Mo3SnS8 (P-6m2)

This crystal was modelled from Mo3ReS8 (P-6m2; itself made from MoS2 by substitution) by replacing Re by W, then replacing W by Sn.

How was it computed?
Structure relaxed by PBE+D3(BJ) in the program GPAW. Also run on that structure: r2SCAN (VASP) and all-electron LDA (FLEUR).

Computing times, on virtual CPUs of a shared server
Method | k-points | One run
PBE+D3(BJ) (GPAW) | 11×11×1 | 2.1 min on 2 CPUs
LDA (FLEUR) | 11×11×1 | not given
r2SCAN (VASP) | 11×11×1 | not given
One run is the wall time to compute the 12-atom cell from scratch, at fixed geometry with those k-points, plus any analysis of its bands, orbitals and charges, which differs between methods.

The density of states is a broadened average over interpolated bands, and can be 20% or more from the value at the Fermi level itself. The formation energy's elemental references include the S8 molecule.

Where are the atoms?
The crystal is hexagonal (P-6m2). Its primitive cell in POSCAR format:
Mo3SnS8
1.0
2.8216 1.6291 0
-2.8216 1.6291 0
0 0 23.9315
S Mo Sn
8 3 1
Direct
0.6667 0.3333 0.1853
0.3333 0.6667 0.064
0.6667 0.3333 0.3133
0.3333 0.6667 0.936
0.6667 0.3333 0.6867
0.3333 0.6667 0.5696
0.6667 0.3333 0.8147
0.3333 0.6667 0.4304
0.6667 0.3333 0
0.3333 0.6667 0.2493
0.3333 0.6667 0.7507
0.6667 0.3333 0.5

What is known of its stability?
At 0 K, PBE+D3(BJ) finds no imaginary vibration at the zone centre.

What does the calculation predict?
Property | Method and value
Band gap (eV) | PBE+D3(BJ) gives 0.05, r2SCAN gives 0.14, LDA gives 0.00
Formation energy (eV/atom) | PBE+D3(BJ) gives −0.744
Volume per atom (Å³) | PBE+D3(BJ) gives 18.33
Bulk modulus (GPa) | PBE+D3(BJ) gives 56
Density of states within 0.4 eV of E_F (states/eV per atom) | LDA gives 0.10
Shear modulus (GPa) | PBE+D3(BJ) gives 32
Highest phonon at Γ (cm⁻¹) | PBE+D3(BJ) gives 451

The tight-binding model GFN1-xTB disagrees on the band gap, giving 0.59 eV.